Relaxed structures: MgB2

Superlattices of MgB2 and HfB2 were built with (0001) interfaces. Each has n planes of Mg and then n of Hf, and n was varied. Each stands free: its atoms and lattice relaxed, so the two kinds of layer share one in-plane lattice. The two pure crystals are given unstrained, in the same structure.

MgB2 (P6/mmm), relaxed in AM05 (VASP):
{"group": "P6/mmm", "cell": {"a": 3.062, "c": 3.5}, "sites": [["B", "2d", "1/3", "2/3", 0.5], ["Mg", "1a", 0, 0, 0]]}

HfMgB4 (P6/mmm), 1 + 1 superlattice, relaxed in AM05 (VASP):
{"group": "P6/mmm", "cell": {"a": 3.1, "c": 6.984}, "sites": [["B", "4h", "1/3", "2/3", 0.2445], ["Hf", "1a", 0, 0, 0], ["Mg", "1b", 0, 0, 0.5]]}

HfMgB4 (P6/mmm), 1 + 1 superlattice, relaxed in r2SCAN (our DFT code):
{"group": "P6/mmm", "cell": {"a": 3.109, "c": 7.042}, "sites": [["B", "4h", "1/3", "2/3", 0.246], ["Hf", "1a", 0, 0, 0], ["Mg", "1b", 0, 0, 0.5]]}

HfMgB4 (P6/mmm), 1 + 1 superlattice, relaxed in OFR2 (VASP):
{"group": "P6/mmm", "cell": {"a": 3.108, "c": 7.018}, "sites": [["B", "4h", "1/3", "2/3", 0.246], ["Hf", "1a", 0, 0, 0], ["Mg", "1b", 0, 0, 0.5]]}

HfMgB4 (P6/mmm), 2 + 2 superlattice, relaxed in PBEsol (our DFT code):
{"group": "P6/mmm", "cell": {"a": 3.099, "c": 13.98}, "sites": [["B", "2c", "1/3", "2/3", 0], ["B", "2d", "1/3", "2/3", 0.5], ["B", "4h", "1/3", "2/3", 0.2465], ["Hf", "2e", 0, 0, 0.1231], ["Mg", "2e", 0, 0, 0.3748]]}

HfMgB4 (P6/mmm), 2 + 2 superlattice, relaxed in r2SCAN (our DFT code):
{"group": "P6/mmm", "cell": {"a": 3.107, "c": 14.068}, "sites": [["B", "2c", "1/3", "2/3", 0], ["B", "2d", "1/3", "2/3", 0.5], ["B", "4h", "1/3", "2/3", 0.2475], ["Hf", "2e", 0, 0, 0.1235], ["Mg", "2e", 0, 0, 0.3755]]}
